Relaxed structures: BaZrO3

In BaZrO3, one Zr atom in 8 was replaced by Na or W. All runs used one cell of 40 atoms, in which the atoms and the lattice relaxed.

BaZrO3 (Pm-3m), relaxed in r2SCAN+rVV10:
{"group": "Pm-3m", "cell": {"a": 4.193}, "sites": [["Ba", "1a", 0, 0, 0], ["O", "3c", 0, 0.5, 0.5], ["Zr", "1b", 0.5, 0.5, 0.5]]}

Na substituting for Zr in BaZrO3 (Pm-3m), 1 in 8, spin-polarized, relaxed in r2SCAN:
{"group": "Pm-3m", "cell": {"a": 8.435}, "sites": [["Ba", "8g", 0.246, 0.246, 0.246], ["Na", "1a", 0, 0, 0], ["O", "6e", 0, 0, 0.2617], ["O", "6f", 0.2499, 0.5, 0.5], ["O", "12h", 0, 0.251, 0.5], ["Zr", "1b", 0.5, 0.5, 0.5], ["Zr", "3c", 0, 0.5, 0.5], ["Zr", "3d", 0, 0, 0.5]]}

Na substituting for Zr in BaZrO3 (Pm-3m), 1 in 8, spin-polarized, relaxed in PBEsol:
{"group": "Pm-3m", "cell": {"a": 8.387}, "sites": [["Ba", "8g", 0.2442, 0.2442, 0.2442], ["Na", "1a", 0, 0, 0], ["O", "6e", 0, 0, 0.2611], ["O", "6f", 0.2498, 0.5, 0.5], ["O", "12h", 0, 0.251, 0.5], ["Zr", "1b", 0.5, 0.5, 0.5], ["Zr", "3c", 0, 0.5, 0.5], ["Zr", "3d", 0, 0, 0.5]]}

Na substituting for Zr in BaZrO3 (Pm-3m), 1 in 8, spin-polarized, relaxed in r2SCAN+rVV10:
{"group": "Pm-3m", "cell": {"a": 8.408}, "sites": [["Ba", "8g", 0.2459, 0.2459, 0.2459], ["Na", "1a", 0, 0, 0], ["O", "6e", 0, 0, 0.261], ["O", "6f", 0.2498, 0.5, 0.5], ["O", "12h", 0, 0.2509, 0.5], ["Zr", "1b", 0.5, 0.5, 0.5], ["Zr", "3c", 0, 0.5, 0.5], ["Zr", "3d", 0, 0, 0.5]]}

W substituting for Zr in BaZrO3 (Pm-3m), 1 in 8, spin-polarized, relaxed in r2SCAN:
{"group": "Pm-3m", "cell": {"a": 8.375}, "sites": [["Ba", "8g", 0.2488, 0.2488, 0.2488], ["O", "6e", 0, 0, 0.2437], ["O", "6f", 0.2497, 0.5, 0.5], ["O", "12h", 0, 0.2495, 0.5], ["W", "1a", 0, 0, 0], ["Zr", "1b", 0.5, 0.5, 0.5], ["Zr", "3c", 0, 0.5, 0.5], ["Zr", "3d", 0, 0, 0.5]]}

W substituting for Zr in BaZrO3 (Pm-3m), 1 in 8, spin-polarized, relaxed in PBEsol (doubtful):
{"group": "Pm-3m", "cell": {"a": 8.323}, "sites": [["Ba", "8g", 0.2492, 0.2492, 0.2492], ["O", "6e", 0, 0, 0.2416], ["O", "6f", 0.2499, 0.5, 0.5], ["O", "12h", 0, 0.2494, 0.5], ["W", "1a", 0, 0, 0], ["Zr", "1b", 0.5, 0.5, 0.5], ["Zr", "3c", 0, 0.5, 0.5], ["Zr", "3d", 0, 0, 0.5]]}

W substituting for Zr in BaZrO3 (Pm-3m), 1 in 8, spin-polarized, relaxed in r2SCAN+rVV10:
{"group": "Pm-3m", "cell": {"a": 8.351}, "sites": [["Ba", "8g", 0.2488, 0.2488, 0.2488], ["O", "6e", 0, 0, 0.2437], ["O", "6f", 0.2498, 0.5, 0.5], ["O", "12h", 0, 0.2495, 0.5], ["W", "1a", 0, 0, 0], ["Zr", "1b", 0.5, 0.5, 0.5], ["Zr", "3c", 0, 0.5, 0.5], ["Zr", "3d", 0, 0, 0.5]]}
